Relaxed structures: Ni4GeSi3

Biaxial strain was applied to Ni4GeSi3 in the (001) plane. Positive strain is tensile. Indices refer to the conventional cell of the ordered crystal (Pm). The atoms and the rest of the lattice relaxed, so that the only stress is the imposed one.

Ni4GeSi3 (Pm), -1.6% biaxial strain in the (001) plane, relaxed in PBE (VASP):
{"group": "Pm", "cell": {"a": 5.166, "b": 3.321, "c": 5.791, "beta": 90.04}, "sites": [["Ge", "1a", 0.1822, 0, 0.4184], ["Ni", "1a", 0.0055, 0, 0.8134], ["Ni", "1a", 0.5113, 0, 0.6968], ["Ni", "1b", 0.5019, 0.5, 0.3054], ["Ni", "1b", 0.9863, 0.5, 0.1821], ["Si", "1a", 0.6807, 0, 0.0777], ["Si", "1b", 0.3177, 0.5, 0.922], ["Si", "1b", 0.8143, 0.5, 0.5842]]}

Ni4GeSi3 (Pm), -0.8% biaxial strain in the (001) plane, relaxed in PBE (VASP):
{"group": "Pm", "cell": {"a": 5.208, "b": 3.348, "c": 5.741, "beta": 90.0}, "sites": [["Ge", "1a", 0.1824, 0, 0.4165], ["Ni", "1a", 0.0053, 0, 0.8139], ["Ni", "1a", 0.5114, 0, 0.6961], ["Ni", "1b", 0.5021, 0.5, 0.3063], ["Ni", "1b", 0.9858, 0.5, 0.1816], ["Si", "1a", 0.6806, 0, 0.0793], ["Si", "1b", 0.3177, 0.5, 0.9205], ["Si", "1b", 0.8146, 0.5, 0.5857]]}

Ni4GeSi3 (Pm), +0.8% biaxial strain in the (001) plane, relaxed in PBE (VASP):
{"group": "Pm", "cell": {"a": 5.292, "b": 3.402, "c": 5.644, "beta": 90.09}, "sites": [["Ge", "1a", 0.1828, 0, 0.5873], ["Ni", "1a", 0.0048, 0, 0.1854], ["Ni", "1a", 0.5117, 0, 0.3051], ["Ni", "1b", 0.5026, 0.5, 0.6921], ["Ni", "1b", 0.9848, 0.5, 0.8193], ["Si", "1a", 0.6804, 0, 0.9176], ["Si", "1b", 0.3177, 0.5, 0.0823], ["Si", "1b", 0.8152, 0.5, 0.4111]]}

Ni4GeSi3 (Pm), +1.6% biaxial strain in the (001) plane, relaxed in PBE (VASP):
{"group": "Pm", "cell": {"a": 5.334, "b": 3.429, "c": 5.596, "beta": 90.14}, "sites": [["Ge", "1a", 0.183, 0, 0.5893], ["Ni", "1a", 0.0045, 0, 0.1851], ["Ni", "1a", 0.5117, 0, 0.3057], ["Ni", "1b", 0.503, 0.5, 0.6912], ["Ni", "1b", 0.9844, 0.5, 0.8197], ["Si", "1a", 0.6803, 0, 0.9159], ["Si", "1b", 0.3178, 0.5, 0.0837], ["Si", "1b", 0.8154, 0.5, 0.4094]]}

Ni4GeSi3 (Pm), +1.6% biaxial strain in the (001) plane, other dimensions held, relaxed in PBE (VASP):
{"group": "Pm", "cell": {"a": 5.334, "b": 3.429, "c": 5.693, "beta": 90.05}, "sites": [["Ge", "1a", 0.184, 0, 0.5869], ["Ni", "1a", 0.0035, 0, 0.1863], ["Ni", "1a", 0.5108, 0, 0.3036], ["Ni", "1b", 0.5039, 0.5, 0.6936], ["Ni", "1b", 0.9858, 0.5, 0.8185], ["Si", "1a", 0.6817, 0, 0.9179], ["Si", "1b", 0.3165, 0.5, 0.0819], ["Si", "1b", 0.8139, 0.5, 0.4114]]}
